Relaxed structures: NaTiWO4

One point defect at a time was put into a sheet of NaTiWO4: O vacancy (site 2 of 4); W vacancy; Na vacancy. The perfect cell has 28 atoms. Its lattice was held, and the atoms relaxed.

A sheet of NaTiWO4, spin-polarized, relaxed in PBEsol:
28
Lattice="5.7381 0 0 -2.869 4.9693 0 0 0 21.07" pbc="T T F"
O 1.435 0.828 6.496
O 4.304 0.828 6.496
O 0 3.313 6.496
O 2.869 3.313 6.496
W 0 1.656 7.686
W 2.869 1.656 7.686
W -1.435 4.141 7.686
W 1.435 4.141 7.686
O 1.435 0.828 8.986
O 4.304 0.828 8.986
O 0 3.313 8.986
O 2.869 3.313 8.986
Na 0 0 10.756
Na 2.869 0 10.756
Na -1.435 2.485 10.756
Na 1.435 2.485 10.756
O 0 1.656 12.226
O 2.869 1.656 12.226
O -1.435 4.141 12.226
O 1.435 4.141 12.226
Ti 1.435 0.828 13.538
Ti 4.304 0.828 13.538
Ti 0 3.313 13.538
Ti 2.869 3.313 13.538
O 0 1.656 14.559
O 2.869 1.656 14.559
O -1.435 4.141 14.559
O 1.435 4.141 14.559

A neutral Na vacancy in a sheet of NaTiWO4, 28-atom cell, spin-polarized, relaxed in PBEsol:
27
Lattice="5.7381 0 0 -2.869 4.9693 0 0 0 21.07" pbc="T T F"
O 1.427 0.824 6.461
O 4.311 0.824 6.461
O 0 3.313 6.481
O 2.869 3.321 6.461
W 2.869 1.656 7.633
W 0 1.65 7.661
W -1.44 4.144 7.661
W 1.44 4.144 7.661
O 1.452 0.839 8.9
O 4.286 0.839 8.9
O 0 3.313 8.93
O 2.869 3.292 8.9
Na -1.427 2.489 10.784
Na 1.427 2.489 10.784
Na 0 4.961 10.784
O 2.869 1.656 12.245
O 0 1.679 12.306
O -1.415 4.13 12.306
O 1.415 4.13 12.306
Ti 1.419 0.819 13.538
Ti 4.319 0.819 13.538
Ti 2.869 3.33 13.538
Ti 0 3.313 13.628
O 2.869 1.656 14.549
O 0 1.648 14.608
O -1.442 4.146 14.608
O 1.442 4.146 14.608
